Computed properties of Co3Pd8 (C2/m)

Co3Pd8 was derived from Co3Ni8 (C2/m) by replacing Ni by Pd.

PBEsol: plane-wave DFT (Quantum ESPRESSO), gave the structure
SevenNet-l3i5: machine-learned potential, relaxed for itself
r2SCAN: meta-GGA DFT (VASP), at the PBEsol geometry

Computing times, on virtual CPUs of a shared Intel Xeon server
Method | k-points | One run
PBEsol (Quantum ESPRESSO) | 10×10×4 | 13 min on 16 CPUs
r2SCAN (VASP) | 10×10×4 | not given
SevenNet-l3i5 | n/a | 1.1 s on 1 CPU
One run is the wall time to compute the 11-atom cell from scratch, at fixed geometry with those k-points, plus any analysis of its bands, orbitals and charges, which differs between methods.

The density of states is a broadened average over interpolated bands, and can be 20% or more from the value at the Fermi level itself. The spins were started parallel, and another order may lie lower.

Monoclinic, C2/m (No. 12), with a = 8.454 Å, b = 3.802 Å, c = 9.691 Å, β = 105.5°
Co 2a (0, 0, 0), 4i (0.457, 0, 0.177)
Pd 4i (0.091, 0, 0.644), 4i (0.176, 0, 0.260), 4i (0.721, 0, 0.083), 4i (0.364, 0, 0.550)

Property | Method and value
Formation energy (eV/atom) | PBEsol gives 0.035, SevenNet-l3i5 gives 0.021
Spin moment per atom (μB) | PBEsol gives 0.80, r2SCAN gives 0.81
Volume per atom (Å³) | PBEsol gives 13.64, SevenNet-l3i5 gives 14.31
Bulk modulus (GPa) | SevenNet-l3i5 gives 177
Density of states within 0.4 eV of E_F (states/eV per atom) | PBEsol gives 1.22, r2SCAN gives 0.89

It has no band gap in PBEsol, and the states at the Fermi level are mainly Pd d and Co d.

At 0 K, SevenNet-l3i5 finds no imaginary vibration in a supercell of 44 atoms. In PBEsol it is unstable against its elements.